Relaxed structures: CdGa2Se4

The amount of Si in strained CdGa2Se4 was varied, by putting it in place of one Ga atom (site 2 of 2) in cells of 35 and 14 atoms. In each cell the atoms and the lattice normal to the strained plane relaxed.

CdGa2Se4 (C2), under +1.5% of biaxial strain in the (110) plane, relaxed in PBE (GPAW):
{"group": "C2", "cell": {"a": 8.227, "b": 11.145, "c": 5.883, "beta": 134.27}, "sites": [["Cd", "2a", 0, 0.0021, 0], ["Ga", "2a", 0, 0.5005, 0], ["Ga", "2b", 0, 0.7507, 0.5], ["Se", "4c", 0.2315, 0.3626, 0.9943], ["Se", "4c", 0.239, 0.6358, 0.4661]]}

Si substituting for Ga (site 2 of 2) in CdGa2Se4 (C2), under +1.5% of biaxial strain in the (110) plane, 10% Si, relaxed in PBE (GPAW):
{"group": "C2", "cell": {"a": 18.538, "b": 11.145, "c": 13.076, "beta": 134.18}, "sites": [["Cd", "2a", 0, 0.0016, 0], ["Cd", "4c", 0.101, 0.5053, 0.7989], ["Cd", "4c", 0.1972, 0.9988, 0.5955], ["Ga", "2b", 0, 0.2506, 0.5], ["Ga", "4c", 0.0972, 0.7511, 0.2986], ["Ga", "4c", 0.0999, 0.0015, 0.8007], ["Ga", "4c", 0.2005, 0.4996, 0.6011], ["Ga", "4c", 0.2016, 0.2498, 0.1045], ["Se", "4c", 0.0413, 0.1375, 0.3839], ["Se", "4c", 0.0464, 0.3697, 0.9102], ["Se", "4c", 0.0564, 0.8623, 0.8985], ["Se", "4c", 0.059, 0.6358, 0.4168], ["Se", "4c", 0.1361, 0.6276, 0.1814], ["Se", "4c", 0.1443, 0.8631, 0.7033], ["Se", "4c", 0.1551, 0.3617, 0.6972], ["Se", "4c", 0.1579, 0.1362, 0.2161], ["Se", "4c", 0.2403, 0.1386, 0.9848], ["Se", "4c", 0.2462, 0.3604, 0.5065], ["Si", "2a", 0, 0.5, 0]]}

Si substituting for Ga (site 2 of 2) in CdGa2Se4 (C2), under +1.5% of biaxial strain in the (110) plane, 25% Si, relaxed in PBE (GPAW):
14
Lattice="-1.9059 6.7204 0.0073 -6.9855 0 -0.0073 0.0085 0.0112 8.2616" pbc="T T T"
Se -6.75 2.688 0.027
Si -4.452 3.365 0
Cd -8.861 6.698 0
Se -3.27 2.498 1.874
Ga -5.411 6.705 2.082
Se -7.685 5.75 2.203
Se -7.038 2.488 4.049
Ga 0.004 0.006 4.131
Cd -4.512 3.419 4.131
Se -4.305 6.104 4.213
Se -7.62 5.836 6.059
Ga -7.918 3.388 6.18
Se -3.287 2.476 6.387
Se -4.419 5.771 8.235
